Pt2CoNi3Cu6 (Cm)

This crystal was modelled from PtNi2Cu3 (Amm2; itself made from Ni by substitution) by replacing 25% of the Ni by Co in an ordered pattern.

Method
Structure relaxed by r2SCAN in the program VASP. Relaxed separately: PBEsol (VASP) and the machine-learned potential MACE-MPA-0.

Computing times, on virtual CPUs of a shared Intel Xeon server
Method | k-points | One run
r2SCAN (VASP) | 7×7×5 | 10 min on 16 CPUs
PBEsol (VASP) | 7×7×5 | 4.5 min on 12 CPUs
MACE-MPA-0 | n/a | under 1 s on 1 CPU
One run is the wall time to compute the 12-atom cell from scratch, at fixed geometry with those k-points, plus any analysis of its bands, orbitals and charges, which differs between methods.

r2SCAN tends to overstate a metal's moments. The density of states is a broadened average over interpolated bands, and can be 20% or more from the value at the Fermi level itself. The spins were started parallel, and another order may lie lower.

Properties
Property | r2SCAN | PBEsol | MACE-MPA-0
Formation energy (eV/atom) | −0.008 | 0.003 | −0.013
Spin moment per atom (μB) | 0.28 | 0.20 | n/a
Volume per atom (Å³) | 12.02 | 11.78 | 12.41
Bulk modulus (GPa) | n/a | n/a | 167
Density of states within 0.4 eV of E_F (states/eV per atom) | 0.72 | 0.94 | n/a

It has no band gap in r2SCAN.

Stability
At 0 K, MACE-MPA-0 finds no imaginary vibration in a supercell of 48 atoms.

Structure
The crystal is monoclinic, Cm (No. 8), with a = 5.221 Å, b = 8.470 Å, c = 6.649 Å, β = 101.3°. Its sites are Co 2a (0.948, 0, 0.793); Ni 2a (0.447, 0, 0.791), 2a (0.776, 0, 0.103), 2a (0.276, 0, 0.103); Cu 4b (0.221, 0.250, 0.887), 4b (0.390, 0.249, 0.560), 4b (0.052, 0.250, 0.210); Pt 2a (0.112, 0, 0.446), 2a (0.612, 0, 0.448).